Relaxed structures: Na2MgIrO4

In Na2MgIrO4, one O atom in 16 (6-fold site) was replaced by N, F or Cl. All runs used one cell of 32 atoms, in which the atoms and the lattice relaxed.

Na2MgIrO4 (P2/m), spin-polarized, relaxed in HSE06:
{"group": "P2/m", "cell": {"a": 5.246, "b": 3.124, "c": 5.558, "beta": 108.65}, "sites": [["Ir", "1g", 0.5, 0, 0.5], ["Mg", "1f", 0, 0.5, 0.5], ["Na", "1a", 0, 0, 0], ["Na", "1e", 0.5, 0.5, 0], ["O", "2m", 0.2452, 0, 0.6996], ["O", "2n", 0.2774, 0.5, 0.3008]]}

Na2MgIrO4 (P2/m), spin-polarized, relaxed in HSEsol:
{"group": "P2/m", "cell": {"a": 5.205, "b": 3.104, "c": 5.507, "beta": 108.76}, "sites": [["Ir", "1g", 0.5, 0, 0.5], ["Mg", "1f", 0, 0.5, 0.5], ["Na", "1a", 0, 0, 0], ["Na", "1e", 0.5, 0.5, 0], ["O", "2m", 0.2451, 0, 0.7005], ["O", "2n", 0.2776, 0.5, 0.3005]]}

N substituting for O (6-fold site) in Na2MgIrO4 (P2/m), 1 in 16, spin-polarized, relaxed in r2SCAN:
32
Lattice="3.4602 0 5.2654 -5.2478 6.2755 -0.0074 -5.2478 -6.2755 -0.0074" pbc="T T T"
Na -2.598 -1.609 0.031
Na -7.877 -1.545 -0.01
Na -10.492 0 -0.015
Na -5.27 0 0.005
Na -7.877 1.545 -0.01
Na -2.598 1.609 0.031
O -7.059 0 1.543
O -4.339 -4.696 1.565
O -1.806 -3.16 1.555
O -4.313 -1.571 1.584
O -1.775 0 1.565
O -4.313 1.571 1.584
O -1.806 3.16 1.555
O -4.339 4.696 1.565
Ir -3.522 -3.139 2.624
Mg -0.915 -1.61 2.588
Mg -6.153 -1.535 2.614
Ir -3.515 0 2.627
Mg -6.153 1.535 2.614
Mg -0.915 1.61 2.588
Ir -3.522 3.139 2.624
Ir 1.666 0 2.684
O -2.708 -4.7 3.682
O -5.233 -3.14 3.684
O -2.715 -1.574 3.666
O -5.24 0 3.702
N 0.113 0 3.707
O -2.715 1.574 3.666
O -5.233 3.14 3.684
O -2.708 4.7 3.682
Na -1.778 -3.124 5.248
Na -1.778 3.124 5.248

N substituting for O (6-fold site) in Na2MgIrO4 (P2/m), 1 in 16, spin-polarized, relaxed in PBEsol (doubtful):
32
Lattice="3.454 0 5.273 -5.2409 6.2829 -0.0057 -5.2409 -6.2829 -0.0057" pbc="T T T"
Na -2.598 -1.624 0.032
Na -10.476 0 -0.011
Na -5.258 0 0.005
Na -2.598 1.624 0.032
O -1.796 -3.174 1.542
O -1.796 3.174 1.542
O -4.319 -4.713 1.581
O -4.3 -1.57 1.6
O -7.088 0 1.565
O -1.771 0 1.587
O -4.3 1.57 1.6
O -4.319 4.713 1.581
Ir -3.512 -3.143 2.628
Mg -6.14 -1.551 2.626
Mg -0.915 -1.637 2.594
Ir -3.504 0 2.632
Mg -6.14 1.551 2.626
Mg -0.915 1.637 2.594
Ir -3.512 3.143 2.628
Ir 1.655 0 2.692
O -2.715 -4.718 3.678
O -5.232 -3.148 3.7
O -2.723 -1.573 3.661
O -5.235 0 3.697
N 0.116 0 3.705
O -2.723 1.573 3.661
O -5.232 3.148 3.7
O -2.715 4.718 3.678
Na -1.776 -3.124 5.258
Na -4.416 -1.558 5.256
Na -4.416 1.558 5.256
Na -1.776 3.124 5.258

N substituting for O (6-fold site) in Na2MgIrO4 (P2/m), 1 in 16, spin-polarized, relaxed in HSE06:
32
Lattice="3.4761 0 5.3147 -5.2487 6.2463 -0.0227 -5.2487 -6.2463 -0.0227" pbc="T T T"
Na -2.598 -1.6 0.024
Na -7.875 -1.539 -0.026
Na -10.494 0 -0.044
Na -5.274 0 -0.011
Na -7.875 1.539 -0.026
Na -2.598 1.6 0.024
O -7.054 0 1.545
O -4.345 -4.689 1.57
O -1.815 -3.13 1.566
O -4.294 -1.574 1.601
O -1.798 0 1.587
O -4.294 1.574 1.601
O -1.815 3.13 1.566
O -4.345 4.689 1.57
Ir -3.516 -3.125 2.635
Mg -0.907 -1.613 2.61
Mg -6.152 -1.527 2.603
Ir -3.5 0 2.645
Mg -6.152 1.527 2.603
Mg -0.907 1.613 2.61
Ir -3.516 3.125 2.635
Ir 1.662 0 2.7
O -2.718 -4.664 3.675
O -5.214 -3.126 3.688
O -2.692 -1.549 3.686
O -5.204 0 3.7
N 0.144 0 3.737
O -2.692 1.549 3.686
O -5.214 3.126 3.688
O -2.718 4.664 3.675
Na -1.761 -3.111 5.279
Na -1.761 3.111 5.279

N substituting for O (6-fold site) in Na2MgIrO4 (P2/m), 1 in 16, spin-polarized, relaxed in HSEsol:
32
Lattice="3.4467 0 5.2636 -5.209 6.2054 -0.0194 -5.209 -6.2054 -0.0194" pbc="T T T"
Na -2.579 -1.589 0.024
Na -7.815 -1.531 -0.022
Na -10.415 0 -0.038
Na -5.234 0 -0.007
Na -7.815 1.531 -0.022
Na -2.579 1.589 0.024
O -1.801 -3.109 1.549
O -7.003 0 1.534
O -1.801 3.109 1.549
O -4.313 -4.661 1.553
O -4.26 -1.565 1.588
O -1.787 0 1.568
O -4.26 1.565 1.588
O -4.313 4.661 1.553
Ir -3.491 -3.105 2.612
Mg -0.9 -1.599 2.589
Mg -6.106 -1.519 2.584
Ir -3.475 0 2.623
Mg -6.106 1.519 2.584
Mg -0.9 1.599 2.589
Ir -3.491 3.105 2.612
Ir 1.647 0 2.672
O -2.702 -4.632 3.643
O -2.702 4.632 3.643
O -5.178 -3.106 3.661
O -2.673 -1.537 3.657
O -5.167 0 3.672
N 0.136 0 3.708
O -2.673 1.537 3.657
O -5.178 3.106 3.661
Na -1.752 -3.091 5.232
Na -1.752 3.091 5.232

F substituting for O (6-fold site) in Na2MgIrO4 (P2/m), 1 in 16, spin-polarized, relaxed in r2SCAN:
32
Lattice="3.4516 0 5.2312 -5.2551 6.2734 0.0059 -5.2551 -6.2734 0.0059" pbc="T T T"
Na -2.603 -1.591 0.022
Na -5.333 0 0.049
Na -2.603 1.591 0.022
O -1.806 -3.158 1.527
O -1.806 3.158 1.527
O -4.351 -4.703 1.591
O -4.33 -1.567 1.574
O -7.056 0 1.55
O -1.751 0 1.562
O -4.33 1.567 1.574
O -4.351 4.703 1.591
Ir -3.529 -3.143 2.622
Mg -6.148 -1.567 2.632
Mg -0.94 -1.634 2.551
Ir -8.74 0 2.609
Ir -3.521 0 2.624
Mg -6.148 1.567 2.632
Mg -0.94 1.634 2.551
Ir -3.529 3.143 2.622
O -2.704 -4.692 3.666
O -5.255 -3.172 3.694
O -2.705 -1.569 3.661
O -5.251 0 3.698
O -2.705 1.569 3.661
O -5.255 3.172 3.694
O -2.704 4.692 3.666
F -0.095 0 3.798
Na -1.793 -3.125 5.228
Na -4.443 -1.57 5.233
Na -7.035 0 5.24
Na -4.443 1.57 5.233
Na -1.793 3.125 5.228

F substituting for O (6-fold site) in Na2MgIrO4 (P2/m), 1 in 16, spin-polarized, relaxed in PBEsol (doubtful):
32
Lattice="3.4447 0 5.2359 -5.2501 6.2873 0.0095 -5.2501 -6.2873 0.0095" pbc="T T T"
Na -2.599 -1.604 0.03
Na -2.599 1.604 0.03
Na -5.331 0 0.055
O -1.802 -3.169 1.528
O -1.802 3.169 1.528
O -4.333 -4.721 1.613
O -4.314 -1.57 1.594
O -7.06 0 1.564
O -1.753 0 1.57
O -4.314 1.57 1.594
O -4.333 4.721 1.613
Ir -3.528 -3.15 2.628
Mg -6.14 -1.582 2.643
Mg -0.944 -1.642 2.554
Ir -8.73 0 2.615
Ir -3.522 0 2.63
Mg -6.14 1.582 2.643
Mg -0.944 1.642 2.554
Ir -3.528 3.15 2.628
O -2.72 -4.709 3.655
O -5.255 -3.182 3.705
O -2.718 -1.57 3.654
O -5.25 0 3.702
O -2.718 1.57 3.654
O -5.255 3.182 3.705
O -2.72 4.709 3.655
F -0.074 0 3.792
Na -1.796 -3.13 5.236
Na -4.443 -1.583 5.239
Na -4.443 1.583 5.239
Na -1.796 3.13 5.236
Na -7.035 0 5.252

F substituting for O (6-fold site) in Na2MgIrO4 (P2/m), 1 in 16, spin-polarized, relaxed in HSE06:
32
Lattice="3.4681 0 5.2761 -5.2583 6.246 -0.0085 -5.2583 -6.246 -0.0085" pbc="T T T"
Na -7.899 -1.553 0.002
Na -2.601 -1.58 0.003
Na -10.488 0 -0.016
Na -5.344 0 0.039
Na -7.899 1.553 0.002
Na -2.601 1.58 0.003
O -1.826 -3.129 1.547
O -1.826 3.129 1.547
O -4.368 -4.679 1.587
O -4.31 -1.566 1.591
O -7.042 0 1.555
O -1.793 0 1.576
O -4.31 1.566 1.591
O -4.368 4.679 1.587
Ir -3.523 -3.128 2.632
Mg -0.923 -1.626 2.568
Mg -6.159 -1.546 2.619
Ir -8.754 0 2.607
Ir -3.507 0 2.639
Mg -6.159 1.546 2.619
Mg -0.923 1.626 2.568
Ir -3.523 3.128 2.632
O -2.705 -4.643 3.667
O -5.228 -3.15 3.684
O -2.685 -1.541 3.678
O -5.203 0 3.697
O -2.685 1.541 3.678
O -5.228 3.15 3.684
O -2.705 4.643 3.667
F -0.092 0 3.813
Na -1.776 -3.116 5.257
Na -1.776 3.116 5.257

F substituting for O (6-fold site) in Na2MgIrO4 (P2/m), 1 in 16, spin-polarized, relaxed in HSEsol:
32
Lattice="3.4384 0 5.2229 -5.217 6.2039 -0.0059 -5.217 -6.2039 -0.0059" pbc="T T T"
Na -2.581 -1.568 0.003
Na -7.837 -1.542 0.005
Na -10.405 0 -0.012
Na -5.303 0 0.042
Na -7.837 1.542 0.005
Na -2.581 1.568 0.003
O -1.812 -3.108 1.529
O -6.992 0 1.541
O -1.812 3.108 1.529
O -4.332 -4.647 1.572
O -4.277 -1.555 1.574
O -1.777 0 1.556
O -4.277 1.555 1.574
O -4.332 4.647 1.572
Mg -0.915 -1.612 2.544
Mg -0.915 1.612 2.544
Ir -3.496 -3.106 2.608
Mg -6.112 -1.535 2.597
Ir -8.691 0 2.59
Ir -3.481 0 2.614
Mg -6.112 1.535 2.597
Ir -3.496 3.106 2.608
O -2.687 -4.613 3.637
O -2.666 -1.532 3.645
O -2.666 1.532 3.645
O -2.687 4.613 3.637
O -5.189 -3.128 3.655
O -5.165 0 3.668
O -5.189 3.128 3.655
F -0.091 0 3.77
Na -1.766 -3.095 5.208
Na -1.766 3.095 5.208

Cl substituting for O (6-fold site) in Na2MgIrO4 (P2/m), 1 in 16, spin-polarized, relaxed in r2SCAN:
32
Lattice="3.4875 0 5.3186 -5.3074 6.3245 0.0045 -5.3074 -6.3245 0.0045" pbc="T T T"
Na -2.553 -1.775 0.094
Na -5.543 0 0.148
Na -2.553 1.775 0.094
O -4.385 -4.731 1.612
O -1.82 -3.249 1.556
O -4.361 -1.578 1.614
O -7.129 0 1.571
O -1.784 0 1.596
O -4.361 1.578 1.614
O -1.82 3.249 1.556
O -4.385 4.731 1.612
Mg -0.971 -1.733 2.537
Mg -0.971 1.733 2.537
Ir -8.813 0 2.645
Ir -3.55 0 2.647
Ir -3.569 -3.174 2.656
Mg -6.207 -1.56 2.676
Mg -6.207 1.56 2.676
Ir -3.569 3.174 2.656
O -2.718 -4.73 3.706
O -5.3 -3.158 3.724
O -2.759 -1.599 3.677
O -5.287 0 3.732
O -2.759 1.599 3.677
O -5.3 3.158 3.724
O -2.718 4.73 3.706
Cl -0.08 0 4.027
Na -1.773 -3.109 5.283
Na -4.507 -1.56 5.307
Na 3.484 0 5.313
Na -4.507 1.56 5.307
Na -1.773 3.109 5.283

Cl substituting for O (6-fold site) in Na2MgIrO4 (P2/m), 1 in 16, spin-polarized, relaxed in PBEsol (doubtful):
32
Lattice="3.4801 0 5.3245 -5.2968 6.3368 0.0049 -5.2968 -6.3368 0.0049" pbc="T T T"
Na -2.552 -1.78 0.094
Na -2.552 1.78 0.094
Na -5.527 0 0.151
O -4.364 -4.751 1.631
O -1.814 -3.257 1.553
O -4.334 -1.582 1.633
O -7.123 0 1.576
O -1.783 0 1.6
O -4.334 1.582 1.633
O -1.814 3.257 1.553
O -4.364 4.751 1.631
Mg -0.972 -1.74 2.541
Mg -0.972 1.74 2.541
Ir -3.561 -3.179 2.659
Mg -6.192 -1.569 2.681
Ir -8.797 0 2.65
Ir -3.541 0 2.654
Mg -6.192 1.569 2.681
Ir -3.561 3.179 2.659
O -2.731 -4.74 3.692
O -5.291 -3.168 3.731
O -2.762 -1.594 3.671
O -5.279 0 3.734
O -2.762 1.594 3.671
O -5.291 3.168 3.731
O -2.731 4.74 3.692
Cl -0.07 0 4.019
Na -1.771 -3.11 5.289
Na -4.5 -1.568 5.31
Na 3.473 0 5.322
Na -4.5 1.568 5.31
Na -1.771 3.11 5.289

Cl substituting for O (6-fold site) in Na2MgIrO4 (P2/m), 1 in 16, spin-polarized, relaxed in HSE06:
32
Lattice="3.5028 0 5.357 -5.3126 6.3025 -0.0073 -5.3126 -6.3025 -0.0073" pbc="T T T"
Na -2.557 -1.775 0.079
Na -2.557 1.775 0.079
Na -5.538 0 0.153
O -4.374 -4.683 1.629
O -1.85 -3.232 1.579
O -4.38 -1.559 1.607
O -7.123 0 1.576
O -1.804 0 1.639
O -4.38 1.559 1.607
O -1.85 3.232 1.579
O -4.374 4.683 1.629
Mg -0.961 -1.738 2.552
Ir -3.555 0 2.638
Mg -0.961 1.738 2.552
Ir -3.571 -3.16 2.661
Mg -6.219 -1.549 2.67
Ir -8.82 0 2.655
Mg -6.219 1.549 2.67
Ir -3.571 3.16 2.661
O -2.701 -4.712 3.726
O -5.272 -3.128 3.719
O -2.76 -1.615 3.67
O -5.234 0 3.724
O -2.76 1.615 3.67
O -5.272 3.128 3.719
O -2.701 4.712 3.726
Cl -0.076 0 4.038
Na -1.757 -3.098 5.299
Na -4.494 -1.544 5.343
Na 3.488 0 5.342
Na -4.494 1.544 5.343
Na -1.757 3.098 5.299

Cl substituting for O (6-fold site) in Na2MgIrO4 (P2/m), 1 in 16, spin-polarized, relaxed in HSEsol:
32
Lattice="3.4724 0 5.3022 -5.2707 6.2606 -0.0045 -5.2707 -6.2606 -0.0045" pbc="T T T"
Na -2.536 -1.765 0.078
Na -2.536 1.765 0.078
Na -5.5 0 0.15
O -4.34 -4.654 1.614
O -1.835 -3.214 1.561
O -4.345 -1.549 1.59
O -7.071 0 1.563
O -1.79 0 1.619
O -4.345 1.549 1.59
O -1.835 3.214 1.561
O -4.34 4.654 1.614
Mg -0.952 -1.726 2.529
Mg -0.952 1.726 2.529
Ir -3.543 -3.138 2.636
Mg -6.171 -1.538 2.648
Ir -8.757 0 2.635
Ir -3.527 0 2.612
Mg -6.171 1.538 2.648
Ir -3.543 3.138 2.636
O -2.739 -1.601 3.638
O -2.739 1.601 3.638
O -2.685 -4.681 3.692
O -5.233 -3.107 3.69
O -5.194 0 3.693
O -5.233 3.107 3.69
O -2.685 4.681 3.692
Cl -0.08 0 4.002
Na -1.747 -3.077 5.249
Na -1.747 3.077 5.249
Na -4.461 -1.534 5.293
Na 3.46 0 5.288
Na -4.461 1.534 5.293
